Tetragonal Pt8Co2ZnHg from first principles

Pt8Co2ZnHg was modelled from Pt4NiZn (P4/mmm) by replacing 50% of the Zn by Hg in an ordered pattern, then replacing Ni by Co.

Method
r2SCAN: meta-GGA DFT (our DFT code), gave the structure
HSE06: hybrid DFT (our DFT code), relaxed for itself
PBEsol: plane-wave DFT (our DFT code), relaxed for itself

Computing times, on virtual CPUs of a shared AMD EPYC server
Method | k-points | One run
r2SCAN (our DFT code) | 8×8×8 | 3.1 min on 2 CPUs
PBEsol (our DFT code) | 8×8×8 | 1.7 min on 2 CPUs
r2SCAN (our DFT code, second run) | 8×8×8 | 2.2 min on 2 CPUs
HSE06 (our DFT code) | 8×8×8 | 3.1 min on 16 CPUs
PBEsol+DMFT (w2dynamics) | 10×10×10 | not given
One run is the wall time to compute the 12-atom cell from scratch, at fixed geometry with those k-points, plus any analysis of its bands, orbitals and charges, which differs between methods. DMFT's k-points and times are for primitive cells, which can have fewer atoms, and one run covers its bands and all the iterations of its loop.

r2SCAN tends to overstate a metal's moments. HSE06 tends to make a metal's bands too wide and its moments too large, so a GGA is often nearer to measurement. The spins were started parallel, and another order may lie lower.

Structure
The crystal is tetragonal (I4/mmm). Its primitive cell in POSCAR format:
Pt8Co2ZnHg
1.0
-2.7661 2.7661 0
-2.7661 -2.7661 0
2.7661 0 11.622
Co Hg Zn Pt
2 1 1 8
Direct
0 0 0
0.5 0.5 0
0.25 0.75 0.5
0.75 0.25 0.5
0.1637 0.1637 0.3275
0.6637 0.6637 0.3275
0.3363 0.3363 0.6725
0.8363 0.8363 0.6725
0.0758 0.5758 0.1516
0.5751 0.0751 0.1502
0.4242 0.9242 0.8484
0.9249 0.4249 0.8498

Properties
Formation energy (eV/atom): r2SCAN gives −0.154, HSE06 gives −0.338, PBEsol gives −0.117
Spin moment per atom (μB): r2SCAN gives 0.48, HSE06 gives 0.47, PBEsol gives 0.45
Volume per atom (Å³): r2SCAN gives 14.82, HSE06 gives 15.04, PBEsol gives 14.51
Bulk modulus (GPa): PBEsol gives 241

It has no band gap in r2SCAN, and the states at the Fermi level are mainly Pt d and Co d. It has none in HSE06 either. VdW-DF2 in the program VASP disagrees on the volume per atom, giving 16.79 Å³. Dynamical mean-field theory (PBEsol+DMFT in w2dynamics; U = 7.3 eV and J = 0.88 eV on Co d) describes the paramagnet at 600 K. Such results depend on U and J. The paramagnet is a metal whose quasiparticles are damped, so its mass enhancement is rough. It has a mass enhancement of 3.1 and unscreened d moments of up to 1.7 μB.

Stability
At 0 K, r2SCAN finds it unstable, with imaginary vibration at the zone centre (down to 72i cm⁻¹), though PBEsol finds no imaginary vibration at the zone centre.